Relaxed structures: UMn2

In UMn2, every Mn atom was replaced by Ti, V, Cr or Co. Each began in the structure of UMn2, and the atoms and the lattice relaxed within its symmetry.

UMn2 (Imma), unstable to distortion according to a learned potential, relaxed in PBEsol:
{"group": "Imma", "cell": {"a": 4.327, "b": 5.118, "c": 7.394}, "sites": [["Mn", "4b", 0, 0, 0.5], ["Mn", "4d", 0.25, 0.25, 0.75], ["U", "4e", 0, 0.25, 0.1358]]}

UMn2 (Imma), unstable to distortion according to a learned potential, relaxed in LDA:
{"group": "Imma", "cell": {"a": 4.27, "b": 5.064, "c": 7.388}, "sites": [["Mn", "4b", 0, 0, 0.5], ["Mn", "4d", 0.25, 0.25, 0.75], ["U", "4e", 0, 0.25, 0.1353]]}

UMn2 (Imma), unstable to distortion according to a learned potential, relaxed in r2SCAN:
{"group": "Imma", "cell": {"a": 4.316, "b": 5.191, "c": 7.446}, "sites": [["Mn", "4b", 0, 0, 0.5], ["Mn", "4d", 0.25, 0.25, 0.75], ["U", "4e", 0, 0.25, 0.1348]]}

UTi2 (Fd-3m), relaxed in LDA:
{"group": "Fd-3m", "origin": 2, "cell": {"a": 7.437}, "sites": [["Ti", "16d", 0, 0, 0.5], ["U", "8a", 0.125, 0.125, 0.125]]}

UV2 (Fd-3m), relaxed in LDA:
{"group": "Fd-3m", "origin": 2, "cell": {"a": 7.127}, "sites": [["U", "8a", 0.125, 0.125, 0.125], ["V", "16d", 0, 0, 0.5]]}

UCr2 (Imma), relaxed in LDA:
{"group": "Imma", "cell": {"a": 4.313, "b": 5.36, "c": 7.27}, "sites": [["Cr", "4b", 0, 0, 0.5], ["Cr", "4d", 0.25, 0.25, 0.75], ["U", "4e", 0, 0.25, 0.1327]]}

UCr2 (Imma), relaxed in r2SCAN:
{"group": "Imma", "cell": {"a": 4.375, "b": 5.495, "c": 7.341}, "sites": [["Cr", "4b", 0, 0, 0.5], ["Cr", "4d", 0.25, 0.25, 0.75], ["U", "4e", 0, 0.25, 0.1336]]}
